Relaxed structures: CrPt6Pb

In CrPt6Pb, every Pb atom was replaced by Mn or Tl. Each began in the structure of CrPt6Pb, and the atoms and the lattice relaxed within its symmetry.

CrPt6Pb (P4/mmm), spin-polarized, relaxed in OFR2 (VASP):
{"group": "P4/mmm", "cell": {"a": 3.968, "c": 8.018}, "sites": [["Cr", "1a", 0, 0, 0], ["Pb", "1b", 0, 0, 0.5], ["Pt", "1c", 0.5, 0.5, 0], ["Pt", "1d", 0.5, 0.5, 0.5], ["Pt", "4i", 0, 0.5, 0.2318]]}

CrPt6Pb (P4/mmm), spin-polarized, relaxed in revTPSS (VASP):
{"group": "P4/mmm", "cell": {"a": 3.96, "c": 7.971}, "sites": [["Cr", "1a", 0, 0, 0], ["Pb", "1b", 0, 0, 0.5], ["Pt", "1c", 0.5, 0.5, 0], ["Pt", "1d", 0.5, 0.5, 0.5], ["Pt", "4i", 0, 0.5, 0.2333]]}

CrPt6Mn (P4/mmm), spin-polarized, relaxed in revTPSS (VASP):
{"group": "P4/mmm", "cell": {"a": 3.874, "c": 7.722}, "sites": [["Cr", "1a", 0, 0, 0], ["Mn", "1b", 0, 0, 0.5], ["Pt", "1c", 0.5, 0.5, 0], ["Pt", "1d", 0.5, 0.5, 0.5], ["Pt", "4i", 0, 0.5, 0.2475]]}

CrPt6Tl (P4/mmm), spin-polarized, relaxed in OFR2 (VASP):
{"group": "P4/mmm", "cell": {"a": 3.957, "c": 7.945}, "sites": [["Cr", "1a", 0, 0, 0], ["Pt", "1c", 0.5, 0.5, 0], ["Pt", "1d", 0.5, 0.5, 0.5], ["Pt", "4i", 0, 0.5, 0.2326], ["Tl", "1b", 0, 0, 0.5]]}

CrPt6Tl (P4/mmm), spin-polarized, relaxed in revTPSS (VASP):
{"group": "P4/mmm", "cell": {"a": 3.951, "c": 7.914}, "sites": [["Cr", "1a", 0, 0, 0], ["Pt", "1c", 0.5, 0.5, 0], ["Pt", "1d", 0.5, 0.5, 0.5], ["Pt", "4i", 0, 0.5, 0.2332], ["Tl", "1b", 0, 0, 0.5]]}
